Relaxed structures from a DFT study of Al on Sn's site in SnO2 (P42/mnm)

They can include metastable forms and reference structures, such as a clean host or a free molecule. Learned potentials proposed many of the starting structures, and made any amorphous part.

A periodic cell (AlO48Sn23, net moment 1 μB), relaxed in HSE06:
72
Lattice="9.5187 0 0 0 9.5187 0 0 0 9.6027" pbc="T T T"
O 8.625 0.882 1.492
O 0.884 8.626 1.491
O 3.803 0.916 1.584
Sn 7.175 2.34 1.587
Sn 2.42 2.42 1.637
O 0.917 3.803 1.585
O 5.681 3.823 1.597
O 3.824 5.68 1.597
O 8.609 5.68 1.602
Sn 2.341 7.174 1.586
Sn 7.166 7.166 1.583
O 5.681 8.608 1.603
Sn 0.011 0.01 3.139
O 6.221 1.447 3.193
O 1.473 1.472 3.187
O 3.319 3.318 3.222
O 8.077 3.281 3.192
Sn 4.784 4.783 3.196
Sn 9.517 4.753 3.199
O 1.447 6.221 3.193
O 6.238 6.237 3.188
O 3.282 8.076 3.191
O 8.071 8.07 3.196
Sn 4.754 9.516 3.199
O 3.839 0.927 4.8
O 8.62 0.92 4.8
Sn 2.376 2.375 4.8
Sn 7.151 2.364 4.8
O 0.928 3.838 4.8
O 5.707 3.852 4.8
O 3.853 5.706 4.8
O 8.593 5.673 4.8
Sn 2.365 7.15 4.8
Sn 7.154 7.153 4.8
O 0.921 8.619 4.8
O 5.674 8.592 4.8
O 6.222 1.446 6.407
O 1.473 1.472 6.413
O 3.319 3.318 6.377
O 8.077 3.281 6.408
Sn 4.784 4.783 6.404
Sn 9.517 4.753 6.401
O 1.448 6.22 6.407
O 6.238 6.237 6.412
O 3.282 8.076 6.408
O 8.071 8.07 6.404
Sn 4.754 9.516 6.401
Sn 0.011 0.01 6.461
O 3.804 0.916 8.015
Sn 7.175 2.34 8.013
Sn 2.421 2.419 7.962
O 0.918 3.802 8.016
O 5.681 3.823 8.003
O 3.824 5.68 8.003
O 8.609 5.68 7.997
Sn 2.341 7.174 8.013
Sn 7.167 7.165 8.016
O 5.681 8.608 7.997
O 8.627 0.883 8.108
O 0.883 8.624 8.108
O 1.359 1.359 9.601
O 6.189 1.469 9.601
O 3.278 3.277 9.601
O 8.055 3.317 9.601
Sn 4.774 4.773 9.601
Sn 9.512 4.765 9.601
O 1.47 6.188 9.601
O 6.231 6.23 9.601
O 3.319 8.054 9.601
O 8.086 8.085 9.601
Al 9.399 9.398 9.601
Sn 4.766 9.511 9.601
